Relaxed structures: GeSb2Se4

Hydrostatic pressure was applied to GeSb2Se4. The atoms and the lattice relaxed at each pressure.

GeSb2Se4 (R-3m), relaxed in LDA (VASP):
{"group": "R-3m", "cell": {"a": 3.974, "c": 37.249}, "sites": [["Ge", "3a", 0, 0, 0], ["Sb", "6c", 0, 0, 0.4255], ["Se", "6c", 0, 0, 0.1342], ["Se", "6c", 0, 0, 0.2914]]}

GeSb2Se4 (R-3m), at 0.5 GPa, relaxed in r2SCAN+rVV10 (our DFT code):
{"group": "R-3m", "cell": {"a": 3.998, "c": 38.464}, "sites": [["Ge", "3a", 0, 0, 0], ["Sb", "6c", 0, 0, 0.4239], ["Se", "6c", 0, 0, 0.1308], ["Se", "6c", 0, 0, 0.2922]]}

GeSb2Se4 (R-3m), at 0.5 GPa, relaxed in rVV10 (our DFT code):
{"group": "R-3m", "cell": {"a": 4.095, "c": 38.491}, "sites": [["Ge", "3a", 0, 0, 0], ["Sb", "6c", 0, 0, 0.4258], ["Se", "6c", 0, 0, 0.1332], ["Se", "6c", 0, 0, 0.2912]]}

GeSb2Se4 (R-3m), at 0.5 GPa, relaxed in LDA (VASP):
{"group": "R-3m", "cell": {"a": 3.964, "c": 37.075}, "sites": [["Ge", "3a", 0, 0, 0], ["Sb", "6c", 0, 0, 0.4257], ["Se", "6c", 0, 0, 0.1346], ["Se", "6c", 0, 0, 0.2913]]}

GeSb2Se4 (R-3m), at 1 GPa, relaxed in r2SCAN+rVV10 (our DFT code):
{"group": "R-3m", "cell": {"a": 3.989, "c": 38.21}, "sites": [["Ge", "3a", 0, 0, 0], ["Sb", "6c", 0, 0, 0.4242], ["Se", "6c", 0, 0, 0.1314], ["Se", "6c", 0, 0, 0.292]]}

GeSb2Se4 (R-3m), at 1 GPa, relaxed in rVV10 (our DFT code):
{"group": "R-3m", "cell": {"a": 4.084, "c": 38.282}, "sites": [["Ge", "3a", 0, 0, 0], ["Sb", "6c", 0, 0, 0.426], ["Se", "6c", 0, 0, 0.1337], ["Se", "6c", 0, 0, 0.2911]]}

GeSb2Se4 (R-3m), at 1 GPa, relaxed in LDA (VASP):
{"group": "R-3m", "cell": {"a": 3.955, "c": 36.923}, "sites": [["Ge", "3a", 0, 0, 0], ["Sb", "6c", 0, 0, 0.4259], ["Se", "6c", 0, 0, 0.135], ["Se", "6c", 0, 0, 0.2912]]}

GeSb2Se4 (R-3m), at 1.5 GPa, relaxed in r2SCAN+rVV10 (our DFT code):
{"group": "R-3m", "cell": {"a": 3.979, "c": 37.993}, "sites": [["Ge", "3a", 0, 0, 0], ["Sb", "6c", 0, 0, 0.4245], ["Se", "6c", 0, 0, 0.132], ["Se", "6c", 0, 0, 0.2919]]}

GeSb2Se4 (R-3m), at 1.5 GPa, relaxed in rVV10 (our DFT code):
{"group": "R-3m", "cell": {"a": 4.073, "c": 38.1}, "sites": [["Ge", "3a", 0, 0, 0], ["Sb", "6c", 0, 0, 0.4262], ["Se", "6c", 0, 0, 0.1341], ["Se", "6c", 0, 0, 0.291]]}

GeSb2Se4 (R-3m), at 1.5 GPa, relaxed in LDA (VASP):
{"group": "R-3m", "cell": {"a": 3.946, "c": 36.8}, "sites": [["Ge", "3a", 0, 0, 0], ["Sb", "6c", 0, 0, 0.426], ["Se", "6c", 0, 0, 0.1354], ["Se", "6c", 0, 0, 0.2912]]}
